Relaxed structures: In3AlNP3

Shear strain was applied to In3AlNP3 between [001] and [010]. The strain is the decrease of the right angle between them, in hundredths of a radian. Indices refer to the conventional cell of the ordered crystal (Cm). Only the atoms relaxed in the strained cells.

In3AlNP3 (Cm), relaxed in r2SCAN (our DFT code):
{"group": "Cm", "cell": {"a": 13.162, "b": 3.857, "c": 6.815, "beta": 101.09}, "sites": [["Al", "2a", 0.2373, 0.5, 0.2114], ["In", "2a", 0.0277, 0, 0.0202], ["In", "2a", 0.2468, 0, 0.7844], ["In", "2a", 0.4911, 0, 0.4933], ["N", "2a", 0.1981, 0, 0.0882], ["P", "2a", 0.1868, 0.5, 0.5418], ["P", "2a", 0.4186, 0.5, 0.2856], ["P", "2a", 0.4437, 0, 0.8252]]}

In3AlNP3 (Cm), relaxed in r2SCAN+D3(BJ)-ATM (our DFT code):
{"group": "Cm", "cell": {"a": 13.124, "b": 3.842, "c": 6.79, "beta": 101.13}, "sites": [["Al", "2a", 0.2371, 0.5, 0.2111], ["In", "2a", 0.0278, 0, 0.0206], ["In", "2a", 0.2469, 0, 0.7846], ["In", "2a", 0.4912, 0, 0.4932], ["N", "2a", 0.1983, 0, 0.0886], ["P", "2a", 0.1869, 0.5, 0.5415], ["P", "2a", 0.4183, 0.5, 0.2852], ["P", "2a", 0.4436, 0, 0.8252]]}

In3AlNP3 (Cm), relaxed in LDA (CP2K):
{"group": "Cm", "cell": {"a": 13.032, "b": 3.816, "c": 6.748, "beta": 101.09}, "sites": [["Al", "2a", 0.2367, 0.5, 0.2092], ["In", "2a", 0.0277, 0, 0.0205], ["In", "2a", 0.2463, 0, 0.7848], ["In", "2a", 0.4916, 0, 0.4939], ["N", "2a", 0.1985, 0, 0.0891], ["P", "2a", 0.1873, 0.5, 0.5419], ["P", "2a", 0.4187, 0.5, 0.2854], ["P", "2a", 0.4431, 0, 0.8253]]}

In3AlNP3 (Cm), +1.8% shear strain between [001] and [010], relaxed in r2SCAN (our DFT code):
8
Lattice="-1.2915 -1.9401 -6.4566 -1.2567 1.9171 -6.4566 6.8148 0.0613 -0.0083" pbc="T T T"
P -0.395 -0.003 -11.864
Al -0.437 0.011 -9.523
P 1.942 0.027 -8.873
In 2.11 -0.001 -6.345
P 4.493 0.052 -5.736
In 4.717 0.038 -3.194
N 0.096 -0.007 -2.559
In 0.067 -0.004 -0.357

In3AlNP3 (Cm), +1.8% shear strain between [001] and [010], relaxed in PBEsol (our DFT code):
8
Lattice="-1.2921 -1.9312 -6.4351 -1.2575 1.9082 -6.4351 6.7855 0.061 -0.0017" pbc="T T T"
P -0.41 -0.001 -11.822
Al -0.458 -0.001 -9.479
P 1.925 0.028 -8.844
In 2.098 0.001 -6.325
P 4.471 0.051 -5.707
In 4.699 0.039 -3.176
N 0.096 -0.002 -2.555
In 0.07 -0.005 -0.362

In3AlNP3 (Cm), +1.8% shear strain between [001] and [010], relaxed in r2SCAN+D3(BJ)-ATM (our DFT code):
8
Lattice="-1.2895 -1.9326 -6.4377 -1.2549 1.9097 -6.4378 6.7901 0.061 -0.0054" pbc="T T T"
P -0.4 -0.004 -11.825
Al -0.441 0.007 -9.492
P 1.929 0.027 -8.847
In 2.099 -0.002 -6.327
P 4.474 0.053 -5.716
In 4.7 0.038 -3.183
N 0.097 -0.005 -2.553
In 0.069 -0.003 -0.358

In3AlNP3 (Cm), +1.8% shear strain between [001] and [010], relaxed in LDA (CP2K):
8
Lattice="-1.2786 -1.9195 -6.3929 -1.2441 1.8967 -6.3929 6.7486 0.0606 -0.0086" pbc="T T T"
P -0.392 -0.001 -11.748
Al -0.446 0 -9.421
P 1.923 0.028 -8.793
In 2.093 0.001 -6.29
P 4.452 0.052 -5.672
In 4.675 0.038 -3.157
N 0.1 -0.002 -2.539
In 0.068 -0.005 -0.355

In3AlNP3 (Cm), +3.6% shear strain between [001] and [010], relaxed in r2SCAN (our DFT code):
8
Lattice="-1.3088 -1.9516 -6.4566 -1.2393 1.9056 -6.4566 6.8148 0.1225 -0.0083" pbc="T T T"
P -0.395 -0.009 -11.865
Al -0.433 0.028 -9.524
P 1.943 0.053 -8.873
In 2.11 -0.004 -6.345
P 4.491 0.105 -5.736
In 4.717 0.075 -3.195
N 0.093 -0.016 -2.557
In 0.066 -0.007 -0.357

In3AlNP3 (Cm), +3.6% shear strain between [001] and [010], relaxed in PBEsol (our DFT code):
8
Lattice="-1.3095 -1.9426 -6.4351 -1.2402 1.8968 -6.4351 6.7855 0.122 -0.0017" pbc="T T T"
P -0.41 -0.006 -11.822
Al -0.457 0 -9.479
P 1.926 0.057 -8.843
In 2.098 -0.002 -6.325
P 4.47 0.106 -5.707
In 4.7 0.079 -3.176
N 0.096 -0.003 -2.554
In 0.069 -0.007 -0.362

In3AlNP3 (Cm), +3.6% shear strain between [001] and [010], relaxed in r2SCAN+D3(BJ)-ATM (our DFT code):
8
Lattice="-1.3068 -1.9441 -6.4377 -1.2376 1.8982 -6.4378 6.7901 0.122 -0.0054" pbc="T T T"
P -0.4 -0.01 -11.825
Al -0.439 0.015 -9.492
P 1.93 0.054 -8.846
In 2.099 -0.005 -6.327
P 4.473 0.108 -5.716
In 4.7 0.077 -3.184
N 0.095 -0.01 -2.552
In 0.068 -0.004 -0.358

In3AlNP3 (Cm), +3.6% shear strain between [001] and [010], relaxed in LDA (CP2K):
8
Lattice="-1.2958 -1.9309 -6.3929 -1.2269 1.8853 -6.393 6.7486 0.1212 -0.0086" pbc="T T T"
P -0.391 -0.004 -11.748
Al -0.445 0 -9.422
P 1.923 0.056 -8.792
In 2.093 0 -6.29
P 4.451 0.104 -5.673
In 4.675 0.077 -3.157
N 0.099 -0.003 -2.539
In 0.068 -0.008 -0.355

In3AlNP3 (Cm), +5.4% shear strain between [001] and [010], relaxed in r2SCAN (our DFT code):
8
Lattice="-1.3262 -1.9632 -6.4565 -1.2219 1.894 -6.4567 6.8148 0.1838 -0.0083" pbc="T T T"
P -0.395 -0.014 -11.865
Al -0.427 0.041 -9.526
P 1.945 0.08 -8.872
In 2.11 -0.006 -6.345
P 4.489 0.158 -5.736
In 4.718 0.113 -3.196
N 0.089 -0.023 -2.555
In 0.064 -0.01 -0.357

In3AlNP3 (Cm), +5.4% shear strain between [001] and [010], relaxed in PBEsol (our DFT code):
8
Lattice="-1.3268 -1.9541 -6.4351 -1.2229 1.8853 -6.4351 6.7855 0.1829 -0.0017" pbc="T T T"
P -0.41 -0.008 -11.822
Al -0.454 -0.002 -9.479
P 1.926 0.085 -8.843
In 2.097 -0.001 -6.325
P 4.468 0.159 -5.708
In 4.7 0.118 -3.178
N 0.095 -0.006 -2.553
In 0.069 -0.01 -0.362

In3AlNP3 (Cm), +5.4% shear strain between [001] and [010], relaxed in r2SCAN+D3(BJ)-ATM (our DFT code):
8
Lattice="-1.3241 -1.9556 -6.4377 -1.2202 1.8867 -6.4378 6.7901 0.1831 -0.0054" pbc="T T T"
P -0.401 -0.016 -11.825
Al -0.435 0.022 -9.493
P 1.931 0.082 -8.845
In 2.099 -0.008 -6.326
P 4.471 0.162 -5.717
In 4.701 0.115 -3.185
N 0.092 -0.014 -2.551
In 0.068 -0.006 -0.358

In3AlNP3 (Cm), +5.4% shear strain between [001] and [010], relaxed in LDA (CP2K):
8
Lattice="-1.313 -1.9423 -6.3928 -1.2097 1.8739 -6.393 6.7486 0.1818 -0.0086" pbc="T T T"
P -0.391 -0.007 -11.748
Al -0.443 0.001 -9.422
P 1.923 0.083 -8.792
In 2.093 -0.001 -6.29
P 4.449 0.158 -5.673
In 4.675 0.115 -3.158
N 0.098 -0.005 -2.538
In 0.068 -0.01 -0.355
